Relaxed structures: Y4CoNi3Sn2

Biaxial strain was applied to Y4CoNi3Sn2 in the (010) plane. Positive strain is tensile. Indices refer to the conventional cell of the ordered crystal (Cm). The atoms and the rest of the lattice relaxed, so that the only stress is the imposed one.

Y4CoNi3Sn2 (Cm), relaxed in HSE06:
{"group": "Cm", "cell": {"a": 7.765, "b": 7.327, "c": 7.284, "beta": 105.48}, "sites": [["Co", "2a", 0.4075, 0.5, 0.6204], ["Ni", "2a", 0.0939, 0, 0.383], ["Ni", "2a", 0.0982, 0.5, 0.3888], ["Ni", "2a", 0.4009, 0, 0.6108], ["Sn", "2a", 0, 0, 0.9949], ["Sn", "2a", 0.4994, 0, 0.0015], ["Y", "4b", 0.181, 0.2509, 0.723], ["Y", "4b", 0.319, 0.2517, 0.2773]]}

Y4CoNi3Sn2 (Cm), -0.5% biaxial strain in the (010) plane, relaxed in r2SCAN:
{"group": "Cm", "cell": {"a": 7.674, "b": 7.594, "c": 7.145, "beta": 105.57}, "sites": [["Co", "2a", 0.4006, 0.5, 0.5995], ["Ni", "2a", 0.0938, 0, 0.3976], ["Ni", "2a", 0.1054, 0.5, 0.3985], ["Ni", "2a", 0.4002, 0, 0.6028], ["Sn", "2a", 0.0008, 0.5, 0.001], ["Sn", "2a", 0.4984, 0.5, 0.9964], ["Y", "4b", 0.1821, 0.25, 0.7286], ["Y", "4b", 0.3183, 0.2473, 0.2735]]}

Y4CoNi3Sn2 (Cm), -0.5% biaxial strain in the (010) plane, relaxed in PBEsol:
{"group": "Cm", "cell": {"a": 7.607, "b": 7.486, "c": 7.092, "beta": 105.55}, "sites": [["Co", "2a", 0.4013, 0.5, 0.6023], ["Ni", "2a", 0.0943, 0, 0.3954], ["Ni", "2a", 0.1039, 0.5, 0.3968], ["Ni", "2a", 0.4005, 0, 0.6044], ["Sn", "2a", 0.0006, 0.5, 0.001], ["Sn", "2a", 0.4986, 0.5, 0.9966], ["Y", "4b", 0.182, 0.25, 0.7282], ["Y", "4b", 0.3183, 0.2479, 0.2736]]}

Y4CoNi3Sn2 (Cm), -0.5% biaxial strain in the (010) plane, relaxed in HSE06:
{"group": "Cm", "cell": {"a": 7.723, "b": 7.367, "c": 7.247, "beta": 105.47}, "sites": [["Co", "2a", 0.4077, 0.5, 0.6203], ["Ni", "2a", 0.0938, 0, 0.3828], ["Ni", "2a", 0.0982, 0.5, 0.3886], ["Ni", "2a", 0.4008, 0, 0.6112], ["Sn", "2a", 0.0001, 0, 0.995], ["Sn", "2a", 0.4993, 0, 0.0015], ["Y", "4b", 0.1811, 0.2511, 0.7235], ["Y", "4b", 0.3189, 0.2517, 0.2769]]}

Y4CoNi3Sn2 (Cm), -1% biaxial strain in the (010) plane, relaxed in r2SCAN:
{"group": "Cm", "cell": {"a": 7.635, "b": 7.637, "c": 7.109, "beta": 105.57}, "sites": [["Co", "2a", 0.4007, 0.5, 0.5996], ["Ni", "2a", 0.094, 0, 0.3972], ["Ni", "2a", 0.105, 0.5, 0.3982], ["Ni", "2a", 0.4002, 0, 0.6032], ["Sn", "2a", 0.0008, 0.5, 0.001], ["Sn", "2a", 0.4984, 0.5, 0.9965], ["Y", "4b", 0.1822, 0.25, 0.729], ["Y", "4b", 0.3182, 0.2473, 0.2732]]}

Y4CoNi3Sn2 (Cm), -1% biaxial strain in the (010) plane, relaxed in PBEsol:
{"group": "Cm", "cell": {"a": 7.569, "b": 7.53, "c": 7.056, "beta": 105.55}, "sites": [["Co", "2a", 0.4014, 0.5, 0.6023], ["Ni", "2a", 0.0944, 0, 0.395], ["Ni", "2a", 0.1036, 0.5, 0.3966], ["Ni", "2a", 0.4006, 0, 0.6048], ["Sn", "2a", 0.0007, 0.5, 0.001], ["Sn", "2a", 0.4986, 0.5, 0.9967], ["Y", "4b", 0.1821, 0.25, 0.7285], ["Y", "4b", 0.3183, 0.2479, 0.2733]]}

Y4CoNi3Sn2 (Cm), -1.5% biaxial strain in the (010) plane, relaxed in r2SCAN:
{"group": "Cm", "cell": {"a": 7.597, "b": 7.681, "c": 7.073, "beta": 105.57}, "sites": [["Co", "2a", 0.4008, 0.5, 0.5997], ["Ni", "2a", 0.0941, 0, 0.3967], ["Ni", "2a", 0.1047, 0.5, 0.398], ["Ni", "2a", 0.4002, 0, 0.6035], ["Sn", "2a", 0.0009, 0.5, 0.001], ["Sn", "2a", 0.4983, 0.5, 0.9966], ["Y", "4b", 0.1823, 0.25, 0.7294], ["Y", "4b", 0.3181, 0.2473, 0.2728]]}

Y4CoNi3Sn2 (Cm), -1.5% biaxial strain in the (010) plane, relaxed in PBEsol:
{"group": "Cm", "cell": {"a": 7.53, "b": 7.574, "c": 7.021, "beta": 105.55}, "sites": [["Co", "2a", 0.4014, 0.5, 0.6024], ["Ni", "2a", 0.0946, 0, 0.3946], ["Ni", "2a", 0.1034, 0.5, 0.3964], ["Ni", "2a", 0.4006, 0, 0.6051], ["Sn", "2a", 0.0007, 0.5, 0.001], ["Sn", "2a", 0.4985, 0.5, 0.9967], ["Y", "4b", 0.1822, 0.25, 0.7288], ["Y", "4b", 0.3182, 0.2479, 0.273]]}

Y4CoNi3Sn2 (Cm), -1.5% biaxial strain in the (010) plane, other dimensions held, relaxed in r2SCAN:
{"group": "Cm", "cell": {"a": 7.597, "b": 7.551, "c": 7.073, "beta": 105.57}, "sites": [["Co", "2a", 0.4008, 0.5, 0.6005], ["Ni", "2a", 0.094, 0, 0.3963], ["Ni", "2a", 0.1046, 0.5, 0.3975], ["Ni", "2a", 0.4004, 0, 0.6039], ["Sn", "2a", 0.0008, 0.5, 0.001], ["Sn", "2a", 0.4985, 0.5, 0.9967], ["Y", "4b", 0.1824, 0.25, 0.7296], ["Y", "4b", 0.318, 0.2474, 0.2724]]}

Y4CoNi3Sn2 (Cm), -1.5% biaxial strain in the (010) plane, other dimensions held, relaxed in PBEsol:
{"group": "Cm", "cell": {"a": 7.53, "b": 7.441, "c": 7.021, "beta": 105.55}, "sites": [["Co", "2a", 0.4015, 0.5, 0.6031], ["Ni", "2a", 0.0944, 0, 0.3943], ["Ni", "2a", 0.1033, 0.5, 0.3959], ["Ni", "2a", 0.4008, 0, 0.6054], ["Sn", "2a", 0.0007, 0.5, 0.0009], ["Sn", "2a", 0.4986, 0.5, 0.9969], ["Y", "4b", 0.1823, 0.25, 0.7292], ["Y", "4b", 0.3181, 0.2479, 0.2725]]}

Y4CoNi3Sn2 (Cm), -1.5% biaxial strain in the (010) plane, other dimensions held, relaxed in HSE06:
{"group": "Cm", "cell": {"a": 7.645, "b": 7.328, "c": 7.175, "beta": 105.47}, "sites": [["Co", "2a", 0.4076, 0.5, 0.6198], ["Ni", "2a", 0.0936, 0, 0.3825], ["Ni", "2a", 0.0983, 0.5, 0.3881], ["Ni", "2a", 0.4009, 0, 0.6119], ["Sn", "2a", 0.0002, 0, 0.9955], ["Sn", "2a", 0.4993, 0, 0.0013], ["Y", "4b", 0.1814, 0.2511, 0.7246], ["Y", "4b", 0.3187, 0.2514, 0.2758]]}
